HgCuBr2 (P-4m2)

This crystal was derived from AgCuCl2 (P-4m2; itself made from AgI by substitution) by replacing Cl by Br, then replacing Ag by Hg.

How was it computed?
PBE+D3(BJ): plane-wave DFT (VASP), gave the structure

Computing times, on virtual CPUs of a shared server
Method | k-points | One run
PBE+D3(BJ) (VASP) | 10×10×7 | not given
r2SCAN+D3(BJ) (GPAW) | 10×10×7 | 6.2 min on 2 CPUs
One run is the wall time to compute the 4-atom cell from scratch, at fixed geometry with those k-points, plus any analysis of its bands, orbitals and charges, which differs between methods.

A machine-learned potential finds that this structure, once disturbed, distorts and gains at least 267 meV per atom. The density of states is a broadened average over interpolated bands, and can be 20% or more from the value at the Fermi level itself. The formation energy's elemental references include the Br2 molecule. The Fermi velocity is from interpolated bands, which at times puts it 10 to 20% too low.

What does the calculation predict?
Property | PBE+D3(BJ)
Formation energy (eV/atom) | −0.055
Volume per atom (Å³) | 25.75
Density of states at E_F (states/eV per atom) | 0.62
Highest phonon at Γ (cm⁻¹) | 144
Mean Fermi velocity (10⁵ m/s) | 2.4

It has no band gap in PBE+D3(BJ), and the states at the Fermi level are mainly Br p and Hg s.

What is known of its stability?
At 0 K, PBE+D3(BJ) finds it unstable, with imaginary vibration at the zone centre (down to 74i cm⁻¹).

Where are the atoms?
data_HgCuBr2
_symmetry_space_group_name_H-M 'P-4m2'
_symmetry_Int_Tables_number 115
_cell_length_a 3.992
_cell_length_b 3.992
_cell_length_c 6.466
_cell_angle_alpha 90
_cell_angle_beta 90
_cell_angle_gamma 90
loop_
_atom_site_label
_atom_site_fract_x
_atom_site_fract_y
_atom_site_fract_z
Br1 0.5 0 0.3134
Cu1 0 0 0
Hg1 0.5 0.5 0